Relaxed structures: SnSiO4

One point defect at a time was put into SnSiO4: O vacancy (site 2 of 4); O vacancy (site 3 of 4). The perfect cell has 24 atoms. Its lattice was held, and the atoms relaxed.

A neutral O vacancy (site 2 of 4) in SnSiO4 (P21), 24-atom cell, relaxed in PBEsol (VASP):
23
Lattice="-5.3291 4.2373 -0.0033 5.3291 4.2373 0.0033 -0.0059 -4.2373 -7.8071" pbc="T T T"
O -0.368 -3.403 -7.28
O 0.003 0.849 -7.203
Si -0.374 -0.707 -6.898
Si -0.415 3.471 -6.897
O -1.962 -0.913 -6.652
O -1.955 3.022 -6.657
O 0.44 -1.221 -5.581
O 0.44 3.23 -5.535
Sn -3.017 3.098 -5.028
Sn 2.322 3.212 -5.012
O 2.416 1.058 -4.699
O -2.784 1.043 -4.488
O -2.336 3.218 -3.15
O 3.006 3.121 -3.118
Sn 3.042 1.043 -2.776
Sn -1.958 1.053 -2.591
O -0.456 5.212 -2.17
O 1.552 0.96 -1.509
O 1.982 5.315 -1.203
Si 0.13 1.375 -0.93
Si 0.446 5.635 -0.892
O 0.034 2.959 -0.598
O 0.152 7.216 -0.557

A neutral O vacancy (site 3 of 4) in SnSiO4 (P21), 24-atom cell, relaxed in PBEsol (VASP):
23
Lattice="-5.3291 4.2373 -0.0033 5.3291 4.2373 0.0033 -0.0059 -4.2373 -7.8071" pbc="T T T"
O -0.418 -3.37 -7.395
O 0.062 0.9 -7.193
Si -0.528 3.522 -6.978
Si -0.201 -0.68 -6.843
O -1.811 -0.896 -6.734
O -2.03 3.087 -6.581
O 0.482 3.275 -5.73
O 0.494 -1.159 -5.462
Sn 2.348 3.165 -5.183
O 2.499 1.169 -4.771
Sn -2.955 3.118 -4.845
O -2.787 0.951 -4.466
O 2.824 2.981 -3.079
Sn 2.968 0.893 -2.806
Sn -2.269 0.629 -2.562
O -0.482 1.312 -2.304
O -0.502 5.003 -2.186
O 1.902 5.681 -1.262
O 1.86 0.838 -1.188
Si 0.375 1.435 -0.903
Si 0.302 5.652 -0.924
O -0.201 7.193 -0.702
O 0.474 2.992 -0.441
